Relaxed structures: Al2B3N3P2

In Al2B3N3P2, every Al atom was replaced by Ga or In. Each began in the structure of Al2B3N3P2, and the atoms and the lattice relaxed within its symmetry.

Al2B3N3P2 (Cm), unstable to distortion according to a learned potential, relaxed in PBE (VASP):
{"group": "Cm", "cell": {"a": 9.786, "b": 3.078, "c": 7.573, "beta": 116.45}, "sites": [["Al", "2a", 0.0673, 0.5, 0.3503], ["Al", "2a", 0.2841, 0.5, 0.1579], ["B", "2a", 0.0005, 0, 0.991], ["B", "2a", 0.2256, 0, 0.8333], ["B", "2a", 0.4106, 0, 0.6669], ["N", "2a", 0.1761, 0, 0.0226], ["N", "2a", 0.4048, 0, 0.8704], ["N", "2a", 0.4866, 0.5, 0.1854], ["P", "2a", 0.1136, 0.5, 0.681], ["P", "2a", 0.3309, 0.5, 0.4911]]}

In2B3N3P2 (Cm), unstable to distortion according to a learned potential, relaxed in PBE (VASP):
{"group": "Cm", "cell": {"a": 10.012, "b": 3.257, "c": 7.945, "beta": 113.1}, "sites": [["B", "2a", 0.0014, 0, 0.0165], ["B", "2a", 0.0848, 0.5, 0.3215], ["B", "2a", 0.2794, 0.5, 0.1722], ["In", "2a", 0.2252, 0, 0.8369], ["In", "2a", 0.4237, 0, 0.6328], ["N", "2a", 0.0102, 0, 0.8334], ["N", "2a", 0.1053, 0.5, 0.1376], ["N", "2a", 0.3427, 0.5, 0.01], ["P", "2a", 0.1456, 0, 0.4844], ["P", "2a", 0.3818, 0, 0.3047]]}

Ga2B3N3P2 (Cm), held on the lattice of Al2B3N3P2, relaxed in r2SCAN (VASP):
{"group": "Cm", "cell": {"a": 9.784, "b": 3.068, "c": 7.538, "beta": 116.8}, "sites": [["B", "2a", 0.2231, 0, 0.8297], ["B", "2a", 0.4099, 0, 0.6663], ["B", "2a", 0.4994, 0.5, 0.9893], ["Ga", "2a", 0.0748, 0.5, 0.3581], ["Ga", "2a", 0.2857, 0.5, 0.1657], ["N", "2a", 0.1726, 0, 0.0143], ["N", "2a", 0.403, 0, 0.8693], ["N", "2a", 0.4896, 0.5, 0.184], ["P", "2a", 0.1107, 0.5, 0.6798], ["P", "2a", 0.3312, 0.5, 0.4935]]}

Ga2B3N3P2 (Cm), held on the lattice of Al2B3N3P2, relaxed in PBE (VASP):
{"group": "Cm", "cell": {"a": 9.786, "b": 3.078, "c": 7.573, "beta": 116.45}, "sites": [["B", "2a", 0.2234, 0, 0.8304], ["B", "2a", 0.41, 0, 0.6676], ["B", "2a", 0.499, 0.5, 0.9881], ["Ga", "2a", 0.0745, 0.5, 0.3581], ["Ga", "2a", 0.285, 0.5, 0.1657], ["N", "2a", 0.1716, 0, 0.0123], ["N", "2a", 0.4027, 0, 0.8694], ["N", "2a", 0.4897, 0.5, 0.1829], ["P", "2a", 0.1113, 0.5, 0.6803], ["P", "2a", 0.3329, 0.5, 0.4953]]}
